Computed properties of Y2MnNiCo2 (Pmma)

Y2MnNiCo2 was derived from YMnCo (Imma) by making a 1 + 1 superlattice of Mn and Ni (010) planes ({100} on the underlying tetragonal axes).

Structure relaxed by PBEsol in a DFT program. Also run on that structure: r2SCAN. Relaxed separately: the machine-learned potential MACE-MPA-0.

Computing times, on virtual CPUs of a shared Intel Xeon (Granite Rapids) server
Method | k-points | One run
PBEsol | 6×6×5 | 97 s on 8 CPUs
r2SCAN | 6×6×5 | 2.7 min on 4 CPUs
MACE-MPA-0 | n/a | under 1 s on 1 CPU
One run is the wall time to compute the 12-atom cell from scratch, at fixed geometry with those k-points, plus any analysis of its bands, orbitals and charges, which differs between methods.

The density of states is a broadened average over interpolated bands, and can be 20% or more from the value at the Fermi level itself. The formation energy's elemental references include antiferromagnetic fcc Mn. Bulk Y2MnNiCo2 (1 + 1 superlattice) was computed with parallel spins. At its relaxed geometry under PBEsol, the lower of two antiparallel starts ends within 15 meV per magnetic atom, so the true order is left open.

Formation energy (eV/atom): PBEsol gives −0.183, MACE-MPA-0 gives −0.186
Spin moment per atom (μB): PBEsol gives 0.46, r2SCAN gives 0.80
Volume per atom (Å³): PBEsol gives 14.87, MACE-MPA-0 gives 15.82
Bulk modulus (GPa): MACE-MPA-0 gives 100
Density of states within 0.4 eV of E_F (states/eV per atom): PBEsol gives 1.09, r2SCAN gives 0.77

It has no band gap in PBEsol, and the states at the Fermi level are mainly Co d and Mn d.

At 0 K, MACE-MPA-0 finds no imaginary vibration in a supercell of 48 atoms.

data_Y2MnNiCo2
_symmetry_space_group_name_H-M 'Pmma'
_symmetry_Int_Tables_number 51
_cell_length_a 5.042
_cell_length_b 5.089
_cell_length_c 6.954
_cell_angle_alpha 90
_cell_angle_beta 90
_cell_angle_gamma 90
loop_
_atom_site_label
_atom_site_fract_x
_atom_site_fract_y
_atom_site_fract_z
Ni1 0 0 0.5
Mn1 0 0.5 0
Co1 0.25 0.2424 0.2405
Y1 0.75 0 0.1319
Y2 0.25 0.5 0.6147